Zr3Co2In3 (P-62m)

The starting structure is a calculated one from the Alexandria database (agm002205695).

How was it computed?
Structure relaxed by r2SCAN in the program VASP. Relaxed separately: PBEsol (VASP) and the machine-learned potential PET-OMat-S.

Computing times, on virtual CPUs of a shared Intel Xeon server
Method | k-points | One run
r2SCAN (VASP) | 6×6×11 | not given
r2SCAN (GPAW) | 6×6×11 | 3.2 min on 8 CPUs
PBEsol (VASP) | 6×6×11 | not given
revTPSS (VASP) | 6×6×11 | not given
TASK (VASP) | 6×6×11 | not given
PET-OMat-S | n/a | under 1 s on 1 CPU
PBEsol+DMFT (w2dynamics) | 12×6×6 | not given
One run is the wall time to compute the 8-atom cell from scratch, at fixed geometry with those k-points, plus any analysis of its bands, orbitals and charges, which differs between methods. DMFT's k-points and times are for primitive cells, which can have fewer atoms, and one run covers its bands and all the iterations of its loop.

The properties listed below are for a state with no moment on Co. The density of states is a broadened average over interpolated bands, and can be 20% or more from the value at the Fermi level itself.

What does the calculation predict?
Formation energy (eV/atom): r2SCAN gives −0.373, PBEsol gives −0.408, PET-OMat-S gives −0.351
Volume per atom (Å³): r2SCAN gives 18.82, PBEsol gives 18.34, PET-OMat-S gives 19.08
Bulk modulus (GPa): PET-OMat-S gives 111
Density of states at E_F (states/eV per atom): r2SCAN gives 0.51, PBEsol gives 0.56

It has no band gap in r2SCAN, and the states at the Fermi level are mainly Co d and Zr d. The hybrid HSE06 in the program VASP has no result, as it failed a test of convergence. Dynamical mean-field theory (PBEsol+DMFT in w2dynamics; U = 7.3 eV and J = 0.88 eV on Co d) describes the paramagnet at 600 K. Such results depend on U and J. The paramagnet is a Fermi liquid. It has a mass enhancement of 1.2 and no large unscreened d moment.

What is known of its stability?
At 0 K, PET-OMat-S finds no imaginary vibration in a supercell of 32 atoms.

Where are the atoms?
data_Zr3Co2In3
_symmetry_space_group_name_H-M 'P-62m'
_symmetry_Int_Tables_number 189
_cell_length_a 7.257
_cell_length_b 7.257
_cell_length_c 3.301
_cell_angle_alpha 90
_cell_angle_beta 90
_cell_angle_gamma 120
loop_
_atom_site_label
_atom_site_fract_x
_atom_site_fract_y
_atom_site_fract_z
Co1 0.3333 0.6667 0.5
Zr1 0 0.5741 0
In1 0 0.2351 0.5